Relaxed structures: Hf2PdNiSi4

In Hf2PdNiSi4, one Si atom in 16 (site 4 of 4) was replaced by Ge or Sb. All runs used one cell of 32 atoms, in which the atoms and the lattice relaxed.

Hf2PdNiSi4 (Pm), relaxed in HSE06:
{"group": "Pm", "cell": {"a": 6.063, "b": 3.02, "c": 6.797, "beta": 90.21}, "sites": [["Hf", "1a", 0.497, 0, 0.3048], ["Hf", "1a", 0.9965, 0, 0.1908], ["Ni", "1b", 0.0059, 0.5, 0.8093], ["Pd", "1b", 0.5077, 0.5, 0.6881], ["Si", "1a", 0.3059, 0, 0.9181], ["Si", "1a", 0.8373, 0, 0.5853], ["Si", "1b", 0.1681, 0.5, 0.4935], ["Si", "1b", 0.6816, 0.5, 0.0101]]}

Hf2PdNiSi4 (Pm), relaxed in HSEsol:
{"group": "Pm", "cell": {"a": 6.028, "b": 2.974, "c": 6.772, "beta": 90.22}, "sites": [["Hf", "1a", 0.4969, 0, 0.304], ["Hf", "1a", 0.9963, 0, 0.1918], ["Ni", "1b", 0.0061, 0.5, 0.8106], ["Pd", "1b", 0.5082, 0.5, 0.6867], ["Si", "1a", 0.3055, 0, 0.9187], ["Si", "1a", 0.8363, 0, 0.5851], ["Si", "1b", 0.1687, 0.5, 0.4949], ["Si", "1b", 0.682, 0.5, 0.0082]]}

Ge substituting for Si (site 4 of 4) in Hf2PdNiSi4 (Pm), 1 in 16, relaxed in r2SCAN:
32
Lattice="6.0331 -6.0939 -0.0154 -6.0331 -6.0939 0.0154 0.0167 -6.0939 -6.8073" pbc="T T T"
Si -1.883 -15.266 -6.261
Ge -1.776 -12.188 -6.255
Si 4.22 -12.188 -6.254
Si -1.883 -9.11 -6.261
Ni -0.021 -16.697 -5.53
Ni 0.017 -13.852 -5.517
Ni 0.017 -10.523 -5.517
Ni -0.021 -7.679 -5.53
Pd 2.972 -10.69 -4.67
Pd -3.061 -7.591 -4.655
Pd 2.959 -7.626 -4.659
Pd -3.074 -10.655 -4.643
Si 0.937 -12.188 -4.029
Si 0.966 -6.094 -4.008
Si -5.037 -9.171 -3.928
Si 0.996 -9.111 -3.944
Si -0.991 -13.726 -3.355
Si -0.991 -10.65 -3.355
Si -1 -7.614 -3.336
Si -1 -4.574 -3.336
Hf -2.992 -9.141 -2.06
Hf 3.042 -9.14 -2.076
Hf -3.023 -6.094 -2.08
Hf 3.051 -6.094 -2.081
Hf 0.03 -12.188 -1.311
Hf 0.012 -9.143 -1.3
Hf 0.069 -6.094 -1.33
Hf 0.012 -3.045 -1.3
Si -4.112 -7.643 -0.069
Si 1.94 -7.641 -0.084
Si -4.112 -4.545 -0.069
Si 1.94 -4.547 -0.084

Ge substituting for Si (site 4 of 4) in Hf2PdNiSi4 (Pm), 1 in 16, relaxed in PBEsol:
32
Lattice="6.0346 -5.9639 -0.0213 -6.0346 -5.9639 0.0213 0.0234 -5.9639 -6.8093" pbc="T T T"
Si -1.86 -14.939 -6.262
Ge -1.77 -11.928 -6.265
Si 4.222 -11.928 -6.273
Si -1.86 -8.916 -6.262
Ni -0.014 -16.373 -5.546
Ni 0.026 -13.541 -5.536
Ni 0.026 -10.315 -5.536
Ni -0.014 -7.483 -5.546
Pd 2.966 -10.454 -4.661
Pd 2.957 -7.466 -4.651
Pd -3.078 -10.426 -4.629
Pd -3.069 -7.437 -4.64
Si 0.965 -11.928 -4.013
Si 0.998 -5.964 -3.986
Si -5.025 -8.973 -3.92
Si 1.009 -8.918 -3.941
Si -1.003 -13.434 -3.374
Si -1.003 -10.422 -3.374
Si -1.014 -7.449 -3.355
Si -1.014 -4.479 -3.355
Hf 3.043 -8.946 -2.07
Hf -3.016 -5.964 -2.065
Hf 3.063 -5.964 -2.072
Hf -2.991 -8.946 -2.049
Hf 0.031 -11.928 -1.325
Hf 0.012 -8.949 -1.311
Hf 0.07 -5.964 -1.342
Hf 0.012 -2.979 -1.311
Si 1.936 -7.471 -0.071
Si 1.936 -4.456 -0.071
Si -4.119 -7.476 -0.046
Si -4.119 -4.452 -0.046

Ge substituting for Si (site 4 of 4) in Hf2PdNiSi4 (Pm), 1 in 16, relaxed in HSE06:
32
Lattice="6.0714 -6.0785 -0.0157 -6.0714 -6.0785 0.0157 0.0173 -6.0785 -6.7867" pbc="T T T"
Si -1.867 -15.234 -6.225
Ge -1.777 -12.157 -6.228
Si 4.277 -12.157 -6.209
Si -1.867 -9.08 -6.225
Ni -0.016 -16.657 -5.491
Ni 0.012 -13.804 -5.481
Ni 0.012 -10.51 -5.481
Ni -0.016 -7.657 -5.491
Pd 2.99 -10.664 -4.674
Pd -3.094 -10.625 -4.65
Pd -3.082 -7.571 -4.658
Pd 2.977 -7.611 -4.666
Si 0.951 -12.157 -4.021
Si 0.986 -6.079 -4.004
Si -5.053 -9.142 -3.927
Si 1.018 -9.094 -3.942
Si -1.015 -13.691 -3.361
Si -1.015 -10.623 -3.361
Si -1.02 -7.596 -3.342
Si -1.02 -4.561 -3.342
Hf -3.008 -9.12 -2.054
Hf 3.064 -9.116 -2.07
Hf -3.045 -6.079 -2.08
Hf 3.07 -6.079 -2.077
Hf 0.022 -12.157 -1.302
Hf 0.011 -9.121 -1.293
Hf 0.068 -6.079 -1.323
Hf 0.011 -3.036 -1.293
Si -4.154 -7.619 -0.066
Si 1.934 -7.623 -0.077
Si -4.154 -4.538 -0.066
Si 1.934 -4.534 -0.077

Sb substituting for Si (site 4 of 4) in Hf2PdNiSi4 (Pm), 1 in 16, relaxed in r2SCAN:
32
Lattice="6.0669 -6.1473 -0.0242 -6.0669 -6.1473 0.0242 0.027 -6.1473 -6.8141" pbc="T T T"
Si -1.889 -15.525 -6.277
Si -1.889 -9.064 -6.277
Sb -1.742 -12.295 -6.236
Si 4.302 -12.295 -6.212
Ni 0.014 -16.838 -5.535
Ni 0.05 -14.04 -5.513
Ni 0.05 -10.549 -5.513
Ni 0.014 -7.751 -5.535
Pd 2.976 -10.811 -4.665
Pd 2.951 -7.799 -4.657
Pd -3.116 -10.643 -4.633
Pd -3.091 -7.631 -4.641
Si 1.014 -6.147 -4.051
Si 0.915 -12.295 -4.039
Si -5.08 -9.26 -3.895
Si 0.987 -9.182 -3.919
Si -0.993 -13.88 -3.354
Si -0.993 -10.709 -3.354
Si -1.013 -7.657 -3.326
Si -1.013 -4.638 -3.326
Hf -3.018 -9.236 -2.061
Hf 3.049 -9.206 -2.085
Hf -3.073 -6.147 -2.093
Hf 3.112 -6.147 -2.092
Hf 0.182 -6.147 -1.4
Hf 0.01 -12.295 -1.311
Hf -0.003 -9.212 -1.304
Hf -0.003 -3.083 -1.304
Si -4.161 -7.742 -0.1
Si 1.955 -7.723 -0.085
Si -4.161 -4.553 -0.1
Si 1.955 -4.572 -0.085

Sb substituting for Si (site 4 of 4) in Hf2PdNiSi4 (Pm), 1 in 16, relaxed in PBEsol:
32
Lattice="6.0623 -6.0249 -0.031 -6.0623 -6.0249 0.031 0.0347 -6.0249 -6.815" pbc="T T T"
Si -1.865 -15.204 -6.268
Si -1.865 -8.895 -6.268
Sb -1.722 -12.05 -6.246
Si 4.291 -12.05 -6.234
Ni 0.02 -16.527 -5.549
Ni 0.061 -13.778 -5.534
Ni 0.061 -10.322 -5.534
Ni 0.02 -7.572 -5.549
Pd 2.963 -10.588 -4.656
Pd -3.111 -10.446 -4.617
Pd 2.951 -7.629 -4.649
Pd -3.099 -7.487 -4.625
Si 0.931 -12.05 -4.042
Si 1.044 -6.025 -4.032
Si -5.056 -9.08 -3.878
Si 1.006 -8.994 -3.909
Si -1.002 -13.604 -3.374
Si -1.002 -10.495 -3.374
Si -1.028 -7.504 -3.346
Si -1.028 -4.546 -3.346
Hf 3.052 -9.024 -2.076
Hf -3.067 -6.025 -2.081
Hf 3.119 -6.025 -2.08
Hf -3.01 -9.051 -2.045
Hf 0.18 -6.025 -1.415
Hf 0.011 -12.05 -1.326
Hf -0.002 -9.033 -1.314
Hf -0.002 -3.017 -1.314
Si -4.162 -7.581 -0.074
Si 1.95 -7.561 -0.074
Si -4.162 -4.469 -0.074
Si 1.95 -4.489 -0.074

Sb substituting for Si (site 4 of 4) in Hf2PdNiSi4 (Pm), 1 in 16, relaxed in HSE06:
32
Lattice="6.1036 -6.1233 -0.0208 -6.1036 -6.1233 0.0208 0.0234 -6.1233 -6.7973" pbc="T T T"
Si -1.866 -15.486 -6.247
Sb -1.78 -12.247 -6.237
Si 4.359 -12.247 -6.154
Si -1.866 -9.007 -6.247
Ni 0.025 -16.785 -5.493
Ni 0.024 -13.97 -5.487
Ni 0.024 -10.523 -5.487
Ni 0.025 -7.709 -5.493
Pd 2.993 -10.77 -4.669
Pd 2.97 -7.781 -4.67
Pd -3.134 -10.589 -4.649
Pd -3.111 -7.6 -4.648
Si 0.913 -12.247 -4.041
Si 1.045 -6.123 -4.04
Si -5.093 -9.206 -3.901
Si 1.011 -9.164 -3.922
Si -1.021 -13.828 -3.362
Si -1.021 -10.665 -3.362
Si -1.03 -7.621 -3.325
Si -1.03 -4.626 -3.325
Hf -3.031 -9.203 -2.057
Hf 3.073 -9.167 -2.077
Hf -3.121 -6.123 -2.108
Hf 3.13 -6.123 -2.085
Hf 0.188 -6.123 -1.384
Hf -0.015 -12.247 -1.298
Hf 0.004 -9.183 -1.302
Hf 0.004 -3.063 -1.302
Si -4.198 -7.691 -0.103
Si 1.946 -7.701 -0.069
Si -4.198 -4.555 -0.103
Si 1.946 -4.545 -0.069

Sb substituting for Si (site 4 of 4) in Hf2PdNiSi4 (Pm), 1 in 16, relaxed in HSEsol:
32
Lattice="6.0663 -6.0421 -0.0211 -6.0663 -6.0421 0.0211 0.0237 -6.0421 -6.7658" pbc="T T T"
Si -1.855 -15.278 -6.218
Sb -1.756 -12.084 -6.215
Si -1.855 -8.89 -6.218
Si 4.335 -12.084 -6.126
Ni 0.025 -16.56 -5.475
Ni 0.021 -13.794 -5.472
Ni 0.021 -10.374 -5.472
Ni 0.025 -7.608 -5.475
Pd 2.97 -10.626 -4.637
Pd -3.113 -10.458 -4.621
Pd 2.954 -7.668 -4.642
Pd -3.096 -7.501 -4.616
Si 0.914 -12.084 -4.029
Si 1.046 -6.042 -4.022
Si -5.057 -9.085 -3.882
Si 1.01 -9.041 -3.903
Si -1.016 -13.645 -3.356
Si -1.016 -10.524 -3.356
Si -1.028 -7.522 -3.318
Si -1.028 -4.562 -3.318
Hf 3.051 -9.042 -2.064
Hf -3.102 -6.042 -2.091
Hf 3.117 -6.042 -2.067
Hf -3.015 -9.084 -2.043
Hf 0.192 -6.042 -1.388
Hf -0.013 -12.084 -1.298
Hf 0.001 -9.064 -1.3
Hf 0.001 -3.02 -1.3
Si -4.173 -7.593 -0.09
Si 1.931 -7.599 -0.057
Si -4.173 -4.492 -0.09
Si 1.931 -4.485 -0.057
